Crystal record: Ru2SnPb3 (Fmm2)

Ru2SnPb3 was modelled from RuSn2 (I4/mcm) by replacing 75% of the Sn by Pb in an ordered pattern.

How was it computed?
We optimised the atoms and lattice with plane-wave r2SCAN in our DFT code, keeping the symmetry. For comparison we relaxed it with the hybrid HSE06 (our DFT code) and PBEsol (our DFT code).

Computing times, on virtual CPUs of a shared AMD EPYC server
Method | k-points | One run
r2SCAN (our DFT code) | 9×9×9 | 2.4 min on 1 CPU
PBEsol (our DFT code) | 9×9×9 | 79 s on 1 CPU
r2SCAN+rVV10 (our DFT code) | 9×9×9 | 74 s on 1 CPU
OFR2 (VASP) | 9×9×9 | not given
HSE06 (our DFT code) | 7×7×7 | 89 s on 6 CPUs
One run is the wall time to compute the 6-atom cell from scratch, at fixed geometry with those k-points, plus any analysis of its bands, orbitals and charges, which differs between methods.

HSE06 tends to make a metal's bands too wide and its moments too large, so a GGA is often nearer to measurement. The density of states is a broadened average over interpolated bands, and can be 20% or more from the value at the Fermi level itself.

What does the calculation predict?
Property | Method and value
Formation energy (eV/atom) | r2SCAN gives 0.157, HSE06 gives 0.109, PBEsol gives 0.148
Volume per atom (Å³) | r2SCAN gives 21.25, HSE06 gives 20.84, PBEsol gives 20.77
Bulk modulus (GPa) | r2SCAN gives 108, HSE06 gives 113, PBEsol gives 114
Density of states within 0.4 eV of E_F (states/eV per atom) | r2SCAN gives 0.76, HSE06 gives 0.53, PBEsol gives 0.82

It has no band gap in r2SCAN, and the states at the Fermi level are mainly Ru d. It has none in HSE06 either. Local-orbital BLYP in the program SIESTA disagrees on the volume per atom, giving 24.03 Å³.

What is known of its stability?
At 0 K, PBEsol finds no imaginary vibration at the zone centre, though the machine-learned potential SevenNet-l3i5 finds a vibration that is very soft or unstable. In r2SCAN it is unstable against its elements.

Where are the atoms?
data_Ru2SnPb3
_symmetry_space_group_name_H-M 'Fmm2'
_symmetry_Int_Tables_number 42
_cell_length_a 5.9
_cell_length_b 9.217
_cell_length_c 9.38
_cell_angle_alpha 90
_cell_angle_beta 90
_cell_angle_gamma 90
loop_
_atom_site_label
_atom_site_fract_x
_atom_site_fract_y
_atom_site_fract_z
Ru1 0.25 0.25 0.2461
Pb1 0 0.166 0.4988
Pb2 0 0 0.8397
Sn1 0 0 0.1706